Relaxed structures: Co3Si

In Co3Si, one Si atom in 6 was replaced by Ru, Re or Ir. All runs used one cell of 24 atoms, in which the atoms and the lattice relaxed.

Co3Si (P63/mmc), relaxed in r2SCAN+SOC:
{"group": "P6_3/mmc", "cell": {"a": 4.893, "c": 3.909}, "sites": [["Co", "6h", 0.1665, 0.333, 0.75], ["Si", "2c", "1/3", "2/3", 0.25]]}

Ru substituting for Si in Co3Si (P63/mmc), 1 in 6, relaxed in r2SCAN:
{"group": "R32", "cell": {"a": 8.5, "c": 11.802}, "sites": [["Co", "9d", 0, 0.8335, 0], ["Co", "9e", 0, 0.4989, 0.5], ["Co", "18f", 0.0001, 0.8323, 0.6686], ["Co", "18f", 0.0012, 0.5022, 0.8324], ["Ru", "3b", 0, 0, 0.5], ["Si", "6c", 0, 0, 0.1657], ["Si", "9d", 0, 0.3351, 0]]}

Ru substituting for Si in Co3Si (P63/mmc), 1 in 6, relaxed in PBEsol:
{"group": "R32", "cell": {"a": 8.495, "c": 11.776}, "sites": [["Co", "9d", 0, 0.8334, 0], ["Co", "9e", 0, 0.4987, 0.5], ["Co", "18f", 0, 0.8319, 0.3317], ["Co", "18f", 0.0007, 0.5019, 0.8324], ["Ru", "3b", 0, 0, 0.5], ["Si", "6c", 0, 0, 0.1658], ["Si", "9d", 0, 0.3348, 0]]}

Ru substituting for Si in Co3Si (P63/mmc), 1 in 6, relaxed in r2SCAN+SOC:
{"group": "R32", "cell": {"a": 8.501, "c": 11.803}, "sites": [["Co", "9d", 0, 0.8335, 0], ["Co", "9e", 0, 0.4988, 0.5], ["Co", "18f", 0, 0.8322, 0.6686], ["Co", "18f", 0.0012, 0.5022, 0.8324], ["Ru", "3b", 0, 0, 0.5], ["Si", "6c", 0, 0, 0.1656], ["Si", "9d", 0, 0.3351, 0]]}

Ru substituting for Si in Co3Si (P63/mmc), 1 in 6, relaxed in HSE06:
{"group": "R32", "cell": {"a": 8.437, "c": 11.8}, "sites": [["Co", "9d", 0, 0.8327, 0], ["Co", "9e", 0, 0.4996, 0.5], ["Co", "18f", 0.0004, 0.8335, 0.3306], ["Co", "18f", 0.0022, 0.5024, 0.8324], ["Ru", "3b", 0, 0, 0.5], ["Si", "6c", 0, 0, 0.1648], ["Si", "9d", 0, 0.3356, 0]]}

Re substituting for Si in Co3Si (P63/mmc), 1 in 6, relaxed in r2SCAN:
{"group": "R32", "cell": {"a": 8.517, "c": 11.799}, "sites": [["Co", "9d", 0, 0.8342, 0], ["Co", "9e", 0, 0.4987, 0.5], ["Co", "18f", 0.0003, 0.8312, 0.6683], ["Co", "18f", 0.002, 0.5021, 0.8323], ["Re", "3b", 0, 0, 0.5], ["Si", "6c", 0, 0, 0.1667], ["Si", "9d", 0, 0.3348, 0]]}

Re substituting for Si in Co3Si (P63/mmc), 1 in 6, relaxed in PBEsol:
{"group": "R32", "cell": {"a": 8.513, "c": 11.779}, "sites": [["Co", "9d", 0, 0.8341, 0], ["Co", "9e", 0, 0.4987, 0.5], ["Co", "18f", 0.0002, 0.8311, 0.6682], ["Co", "18f", 0.0017, 0.5018, 0.8322], ["Re", "3b", 0, 0, 0.5], ["Si", "6c", 0, 0, 0.1667], ["Si", "9d", 0, 0.3345, 0]]}

Re substituting for Si in Co3Si (P63/mmc), 1 in 6, relaxed in r2SCAN+SOC:
{"group": "R32", "cell": {"a": 8.518, "c": 11.8}, "sites": [["Co", "9d", 0, 0.8342, 0], ["Co", "9e", 0, 0.4987, 0.5], ["Co", "18f", 0.0003, 0.8313, 0.6683], ["Co", "18f", 0.002, 0.502, 0.8323], ["Re", "3b", 0, 0, 0.5], ["Si", "6c", 0, 0, 0.1666], ["Si", "9d", 0, 0.3348, 0]]}

Re substituting for Si in Co3Si (P63/mmc), 1 in 6, relaxed in HSE06:
{"group": "R32", "cell": {"a": 8.461, "c": 11.771}, "sites": [["Co", "9d", 0, 0.834, 0], ["Co", "9e", 0, 0.4987, 0.5], ["Co", "18f", 0.0001, 0.8313, 0.6677], ["Co", "18f", 0.003, 0.5028, 0.8325], ["Re", "3b", 0, 0, 0.5], ["Si", "6c", 0, 0, 0.1666], ["Si", "9d", 0, 0.335, 0]]}

Ir substituting for Si in Co3Si (P63/mmc), 1 in 6, relaxed in r2SCAN:
{"group": "R32", "cell": {"a": 8.505, "c": 11.836}, "sites": [["Co", "9d", 0, 0.8333, 0], ["Co", "9e", 0, 0.4992, 0.5], ["Co", "18f", 0.0001, 0.8322, 0.3306], ["Co", "18f", 0.0012, 0.5023, 0.8324], ["Ir", "3b", 0, 0, 0.5], ["Si", "6c", 0, 0, 0.1649], ["Si", "9d", 0, 0.3344, 0]]}

Ir substituting for Si in Co3Si (P63/mmc), 1 in 6, relaxed in PBEsol:
{"group": "R32", "cell": {"a": 8.502, "c": 11.804}, "sites": [["Co", "9d", 0, 0.8332, 0], ["Co", "9e", 0, 0.4989, 0.5], ["Co", "18f", 0.0002, 0.8319, 0.3309], ["Co", "18f", 0.0008, 0.502, 0.8324], ["Ir", "3b", 0, 0, 0.5], ["Si", "6c", 0, 0, 0.1651], ["Si", "9d", 0, 0.3341, 0]]}

Ir substituting for Si in Co3Si (P63/mmc), 1 in 6, relaxed in r2SCAN+SOC:
{"group": "R32", "cell": {"a": 8.507, "c": 11.835}, "sites": [["Co", "9d", 0, 0.8332, 0], ["Co", "9e", 0, 0.4991, 0.5], ["Co", "18f", 0.0002, 0.8323, 0.3305], ["Co", "18f", 0.0013, 0.5022, 0.8323], ["Ir", "3b", 0, 0, 0.5], ["Si", "6c", 0, 0, 0.1649], ["Si", "9d", 0, 0.3343, 0]]}

Ir substituting for Si in Co3Si (P63/mmc), 1 in 6, relaxed in HSE06:
{"group": "R32", "cell": {"a": 8.436, "c": 11.854}, "sites": [["Co", "9d", 0, 0.8321, 0], ["Co", "9e", 0, 0.5003, 0.5], ["Co", "18f", 0.001, 0.8339, 0.3292], ["Co", "18f", 0.002, 0.5021, 0.832], ["Ir", "3b", 0, 0, 0.5], ["Si", "6c", 0, 0, 0.1639], ["Si", "9d", 0, 0.3347, 0]]}
